Relaxed structures: C

In pure C, one C atom in 54 was replaced by N, O or Si. All runs used one cell of 54 atoms, in which the atoms and the lattice relaxed.

N substituting for C in C (Fd-3m), 1 in 54, relaxed in PBE (VASP):
{"group": "F-43m", "cell": {"a": 10.733}, "sites": [["C", "4c", 0.25, 0.25, 0.25], ["C", "16e", 0.0832, 0.0832, 0.5832], ["C", "16e", 0.0863, 0.0863, 0.9137], ["C", "16e", 0.1666, 0.1666, 0.6666], ["C", "16e", 0.1666, 0.1666, 0.3334], ["C", "24f", 0, 0, 0.3334], ["C", "24g", 0.0835, 0.25, 0.75], ["C", "48h", 0.0001, 0.1664, 0.1664], ["C", "48h", 0.0834, 0.0834, 0.2498], ["N", "4a", 0, 0, 0]]}

Si substituting for C in C (Fd-3m), 1 in 54, relaxed in PBE (VASP):
{"group": "F-43m", "cell": {"a": 10.828}, "sites": [["C", "4c", 0.25, 0.25, 0.25], ["C", "16e", 0.0833, 0.0833, 0.5833], ["C", "16e", 0.0923, 0.0923, 0.9077], ["C", "16e", 0.1665, 0.1665, 0.6665], ["C", "16e", 0.1665, 0.1665, 0.3335], ["C", "24f", 0, 0, 0.3336], ["C", "24g", 0.0826, 0.25, 0.75], ["C", "48h", 0.0012, 0.1687, 0.8313], ["C", "48h", 0.0832, 0.0832, 0.2504], ["Si", "4a", 0, 0, 0]]}
